Tetragonal PbCd3S4 from first principles

PbCd3S4 was built from PbCd3Se4 (I-42m; itself made from CdSe by substitution) by replacing Se by S.

Structure relaxed by r2SCAN in our DFT code. Also run on that structure: the hybrid HSE06 (VASP). Relaxed separately: PBEsol (our DFT code).

Computing times, on virtual CPUs of a shared AMD EPYC server
Method | k-points | One run
r2SCAN (our DFT code) | 5×5×5 | 56 s on 1 CPU
PBEsol (our DFT code) | 5×5×5 | 27 s on 1 CPU
LAK (VASP) | 5×5×5 | not given
MS1 (VASP) | 5×5×5 | not given
HSE06 (VASP) | 3×3×3 | not given
DSH (our DFT code) | 3×3×3 | 78 s on 1 CPU
HSE06+BSE (VASP) | 7×7×7 | not given
One run is the wall time to compute the 8-atom cell from scratch, at fixed geometry with those k-points, plus any analysis of its bands, orbitals and charges, which differs between methods. One run of DSH (our DFT code) leaves out the run for its permittivity. The time of a method with +BSE in its name includes its semilocal bands and screening, but not the run whose gap it borrows.

Spin-orbit coupling is left out of the properties listed below, though the crystal holds Pb. The formation energy's elemental references include the S8 molecule.

The crystal is tetragonal (I-42m). Its primitive cell in JSON:
{"lattice_angstrom": [[-3.0385, 3.0385, 5.9936], [3.0385, -3.0385, 5.9936], [3.0385, 3.0385, -5.9936]], "species": ["S", "S", "S", "S", "Cd", "Cd", "Cd", "Pb"], "fractional": [[0.3638, 0.9053, 0.0], [0.9053, 0.3638, 0.0], [0.0947, 0.0947, 0.4585], [0.6362, 0.6362, 0.5415], [0.0, 0.0, 0.0], [0.75, 0.25, 0.5], [0.25, 0.75, 0.5], [0.5, 0.5, 0.0]]}

Cd has 4 S at 2.55 to 2.56 Å; Pb has 4 S at 2.83 Å.

At 0 K, r2SCAN finds no imaginary vibration at the zone centre.

Property | r2SCAN | HSE06 | PBEsol
Band gap (eV) | 1.82 | 2.30 | 1.49
Formation energy (eV/atom) | −0.709 | n/a | −0.537
Volume per atom (Å³) | 27.67 | n/a | 26.93
Mean static permittivity | 10.4 | n/a | 10.9
Bulk modulus (GPa) | n/a | n/a | 54
Harmonic-mean electron mass (m_e) | 0.616 | n/a | 0.675

In r2SCAN the gap is indirect; the valence edge is mainly S p; the conduction edge is mainly Cd s and S p. Excitons were added by the Bethe-Salpeter equation (HSE06+BSE, in VASP), on r2SCAN bands moved rigidly to the gap of HSE06. In tests, such excitons' binding energies lay 10 to 90% above those of published calculations. The ions are held still. In a polar crystal their screening weakens the real binding, at times severalfold if it is well under 1 eV. HSE06's gap is often 1 to 3 eV too narrow in a wide-gap crystal, and about 1 eV in a thin film, which puts the excitons too low by as much, and an index up to 15% too high. In HSE06+BSE, the lowest direct exciton's binding energy is 0.36 eV and the lowest bright exciton's energy is 2.57 eV. The binding energy counts from the smallest direct gap, and that exciton is dark or weak.